Relaxed structures: GaSI

In GaSI, a fraction x of the Ga atoms was replaced by Al. Every composition used one cell of 12 atoms with 4 of these sites, and the atoms and the lattice relaxed.

GaSI (Pmn21), relaxed in r2SCAN+D3(BJ) (our DFT code):
{"group": "Pmn2_1", "cell": {"a": 3.818, "b": 8.993, "c": 5.15}, "sites": [["Ga", "2a", 0, 0.1123, 0.995], ["I", "2a", 0, 0.3546, 0.2248], ["S", "2a", 0, 0.8951, 0.2307]]}

GaSI (Pmn21), relaxed in rVV10 (our DFT code):
{"group": "Pmn2_1", "cell": {"a": 3.865, "b": 8.747, "c": 5.25}, "sites": [["Ga", "2a", 0, 0.1146, 0.9913], ["I", "2a", 0, 0.3639, 0.2358], ["S", "2a", 0, 0.8856, 0.2235]]}

GaSI (Pmn21), relaxed in BEEF-vdW (VASP):
{"group": "Pmn2_1", "cell": {"a": 3.895, "b": 9.567, "c": 5.302}, "sites": [["Ga", "2a", 0, 0.1068, 0.9997], ["I", "2a", 0, 0.3418, 0.2133], ["S", "2a", 0, 0.9015, 0.2376]]}

GaSI (Pmn21), relaxed in HSE06+D3(BJ) (our DFT code):
{"group": "Pmn2_1", "cell": {"a": 3.785, "b": 8.679, "c": 5.116}, "sites": [["Ga", "2a", 0, 0.115, 0.9912], ["I", "2a", 0, 0.361, 0.2346], ["S", "2a", 0, 0.8893, 0.2248]]}

AlGa3S4I4 (Cm), relaxed in rVV10 (our DFT code):
{"group": "Cm", "cell": {"a": 10.461, "b": 7.719, "c": 8.801, "beta": 90.2}, "sites": [["Al", "2a", 0.4938, 0.5, 0.8866], ["Ga", "2a", 0.4974, 0, 0.8835], ["Ga", "4b", 0.2459, 0.2499, 0.1149], ["I", "2a", 0.1129, 0, 0.6402], ["I", "2a", 0.1182, 0.5, 0.6351], ["I", "4b", 0.3676, 0.2497, 0.3633], ["S", "2a", 0.1113, 0, 0.1084], ["S", "2a", 0.1117, 0.5, 0.1128], ["S", "4b", 0.3644, 0.2526, 0.8885]]}

AlGa3S4I4 (Cm), relaxed in BEEF-vdW (VASP):
{"group": "Cm", "cell": {"a": 10.586, "b": 7.775, "c": 9.586, "beta": 90.24}, "sites": [["Al", "2a", 0.4977, 0.5, 0.8947], ["Ga", "2a", 0.0006, 0.5, 0.8915], ["Ga", "4b", 0.2499, 0.25, 0.1067], ["I", "2a", 0.1043, 0, 0.6632], ["I", "2a", 0.1054, 0.5, 0.6564], ["I", "4b", 0.3569, 0.2498, 0.3415], ["S", "2a", 0.1186, 0.5, 0.0974], ["S", "2a", 0.1187, 0, 0.0939], ["S", "4b", 0.3712, 0.253, 0.9033]]}

AlGa3S4I4 (Cm), relaxed in HSE06+D3(BJ) (our DFT code):
{"group": "Cm", "cell": {"a": 10.202, "b": 7.566, "c": 8.716, "beta": 90.16}, "sites": [["Al", "2a", 0.4939, 0.5, 0.886], ["Ga", "2a", 0.4966, 0, 0.8835], ["Ga", "4b", 0.2456, 0.2499, 0.1151], ["I", "2a", 0.1141, 0, 0.6423], ["I", "2a", 0.1177, 0.5, 0.6384], ["I", "4b", 0.3675, 0.2499, 0.3604], ["S", "2a", 0.112, 0, 0.107], ["S", "2a", 0.1124, 0.5, 0.1095], ["S", "4b", 0.3641, 0.2515, 0.8912]]}

AlGaS2I2 (Pc), relaxed in rVV10 (our DFT code):
{"group": "Pc", "cell": {"a": 6.483, "b": 8.848, "c": 6.485, "beta": 107.07}, "sites": [["Al", "2a", 0.4944, 0.1133, 0.5063], ["Ga", "2a", 0.9976, 0.1168, 0.0026], ["I", "2a", 0.1173, 0.3645, 0.8816], ["I", "2a", 0.6128, 0.3589, 0.3871], ["S", "2a", 0.1171, 0.11, 0.3884], ["S", "2a", 0.6114, 0.1057, 0.8833]]}

AlGaS2I2 (Pc), relaxed in BEEF-vdW (VASP):
{"group": "Pc", "cell": {"a": 6.554, "b": 9.602, "c": 6.556, "beta": 107.44}, "sites": [["Al", "2a", 0.4981, 0.1051, 0.5026], ["Ga", "2a", 0.0009, 0.1084, 0.9998], ["I", "2a", 0.1049, 0.3433, 0.8938], ["I", "2a", 0.6044, 0.3364, 0.3948], ["S", "2a", 0.1241, 0.0957, 0.3823], ["S", "2a", 0.6182, 0.0922, 0.8761]]}

AlGaS2I2 (Pc), relaxed in HSE06+D3(BJ) (our DFT code):
{"group": "Pc", "cell": {"a": 6.339, "b": 8.748, "c": 6.341, "beta": 106.78}, "sites": [["Al", "2a", 0.4943, 0.1138, 0.5064], ["Ga", "2a", 0.9966, 0.1166, 0.0034], ["I", "2a", 0.1174, 0.3611, 0.8819], ["I", "2a", 0.6142, 0.3569, 0.3856], ["S", "2a", 0.1157, 0.1077, 0.3874], ["S", "2a", 0.6123, 0.1053, 0.8848]]}

Al3GaS4I4 (Cm), relaxed in rVV10 (our DFT code):
{"group": "Cm", "cell": {"a": 10.404, "b": 7.697, "c": 8.886, "beta": 90.22}, "sites": [["Al", "2a", 0.4941, 0.5, 0.1132], ["Al", "4b", 0.2451, 0.2498, 0.8849], ["Ga", "2a", 0.4975, 0, 0.1171], ["I", "2a", 0.1132, 0, 0.3579], ["I", "2a", 0.1179, 0.5, 0.3639], ["I", "4b", 0.363, 0.2497, 0.6402], ["S", "2a", 0.1168, 0, 0.8967], ["S", "2a", 0.1172, 0.5, 0.8925], ["S", "4b", 0.3641, 0.2527, 0.1042]]}

Al3GaS4I4 (Cm), relaxed in BEEF-vdW (VASP):
{"group": "Cm", "cell": {"a": 10.548, "b": 7.743, "c": 9.621, "beta": 90.25}, "sites": [["Al", "2a", 0.4977, 0.5, 0.105], ["Al", "4b", 0.2481, 0.2499, 0.8931], ["Ga", "2a", 0.0004, 0.5, 0.1085], ["I", "2a", 0.1054, 0, 0.3358], ["I", "2a", 0.1058, 0.5, 0.343], ["I", "4b", 0.3535, 0.2499, 0.6619], ["S", "2a", 0.1234, 0.5, 0.906], ["S", "2a", 0.1235, 0, 0.9096], ["S", "4b", 0.3709, 0.253, 0.091]]}

Al3GaS4I4 (Cm), relaxed in HSE06+D3(BJ) (our DFT code):
{"group": "Cm", "cell": {"a": 10.157, "b": 7.56, "c": 8.774, "beta": 90.17}, "sites": [["Al", "2a", 0.4939, 0.5, 0.1137], ["Al", "4b", 0.2447, 0.2498, 0.8848], ["Ga", "2a", 0.4965, 0, 0.1167], ["I", "2a", 0.1148, 0, 0.3561], ["I", "2a", 0.1181, 0.5, 0.3605], ["I", "4b", 0.3646, 0.2499, 0.6425], ["S", "2a", 0.1155, 0, 0.8963], ["S", "2a", 0.116, 0.5, 0.894], ["S", "4b", 0.3638, 0.2515, 0.1042]]}

AlSI (Pmn21), relaxed in r2SCAN+D3(BJ) (our DFT code):
{"group": "Pmn2_1", "cell": {"a": 3.816, "b": 9.087, "c": 5.142}, "sites": [["Al", "2a", 0, 0.1126, 0.9918], ["I", "2a", 0, 0.3509, 0.2202], ["S", "2a", 0, 0.9035, 0.2386]]}

AlSI (Pmn21), relaxed in rVV10 (our DFT code):
{"group": "Pmn2_1", "cell": {"a": 3.844, "b": 8.917, "c": 5.193}, "sites": [["Al", "2a", 0, 0.1151, 0.9904], ["I", "2a", 0, 0.3589, 0.2264], ["S", "2a", 0, 0.8981, 0.2338]]}

AlSI (Pmn21), relaxed in BEEF-vdW (VASP):
{"group": "Pmn2_1", "cell": {"a": 3.864, "b": 9.636, "c": 5.265}, "sites": [["Al", "2a", 0, 0.1068, 0.9961], ["I", "2a", 0, 0.3376, 0.2079], ["S", "2a", 0, 0.9107, 0.2466]]}

AlSI (Pmn21), relaxed in HSE06+D3(BJ) (our DFT code):
{"group": "Pmn2_1", "cell": {"a": 3.779, "b": 8.797, "c": 5.07}, "sites": [["Al", "2a", 0, 0.1151, 0.9893], ["I", "2a", 0, 0.3568, 0.23], ["S", "2a", 0, 0.8974, 0.2312]]}
